Relaxed structures: Ba3SrZr2Nb2O12

A uniaxial stress strained Ba3SrZr2Nb2O12 along [001]. Positive strain is tensile. The atoms and the rest of the lattice relaxed, so that the only stress is the imposed one.

Ba3SrZr2Nb2O12 (I4mm), -0.5% uniaxial strain along [001], relaxed in PBEsol:
{"group": "I4mm", "cell": {"a": 5.824, "c": 16.381}, "sites": [["Ba", "2a", 0, 0, 0.124], ["Ba", "2a", 0, 0, 0.6225], ["Ba", "2a", 0, 0, 0.8763], ["Nb", "4b", 0, 0.5, 0.4992], ["O", "4b", 0, 0.5, 0.1221], ["O", "4b", 0, 0.5, 0.3779], ["O", "8c", 0.2479, 0.2479, 0.2519], ["O", "8c", 0.2482, 0.2482, 0.4987], ["Sr", "2a", 0, 0, 0.3753], ["Zr", "4b", 0, 0.5, 0.2506]]}

Ba3SrZr2Nb2O12 (I4mm), +0.5% uniaxial strain along [001], relaxed in PBEsol:
{"group": "I4mm", "cell": {"a": 5.812, "c": 16.546}, "sites": [["Ba", "2a", 0, 0, 0.124], ["Ba", "2a", 0, 0, 0.6225], ["Ba", "2a", 0, 0, 0.8763], ["Nb", "4b", 0, 0.5, 0.4992], ["O", "4b", 0, 0.5, 0.1221], ["O", "4b", 0, 0.5, 0.3779], ["O", "8c", 0.248, 0.248, 0.2519], ["O", "8c", 0.2483, 0.2483, 0.4987], ["Sr", "2a", 0, 0, 0.3752], ["Zr", "4b", 0, 0.5, 0.2506]]}

Ba3SrZr2Nb2O12 (I4mm), +1% uniaxial strain along [001], relaxed in PBEsol:
{"group": "I4mm", "cell": {"a": 5.806, "c": 16.628}, "sites": [["Ba", "2a", 0, 0, 0.1239], ["Ba", "2a", 0, 0, 0.6225], ["Ba", "2a", 0, 0, 0.8762], ["Nb", "4b", 0, 0.5, 0.4991], ["O", "4b", 0, 0.5, 0.122], ["O", "4b", 0, 0.5, 0.3779], ["O", "8c", 0.248, 0.248, 0.2519], ["O", "8c", 0.2484, 0.2484, 0.4987], ["Sr", "2a", 0, 0, 0.3751], ["Zr", "4b", 0, 0.5, 0.2506]]}

Ba3SrZr2Nb2O12 (I4mm), +1% uniaxial strain along [001], other dimensions held, relaxed in PBEsol:
{"group": "I4mm", "cell": {"a": 5.818, "c": 16.628}, "sites": [["Ba", "2a", 0, 0, 0.1239], ["Ba", "2a", 0, 0, 0.6224], ["Ba", "2a", 0, 0, 0.8763], ["Nb", "4b", 0, 0.5, 0.4991], ["O", "4b", 0, 0.5, 0.122], ["O", "4b", 0, 0.5, 0.378], ["O", "8c", 0.248, 0.248, 0.2519], ["O", "8c", 0.2484, 0.2484, 0.4988], ["Sr", "2a", 0, 0, 0.3751], ["Zr", "4b", 0, 0.5, 0.2507]]}
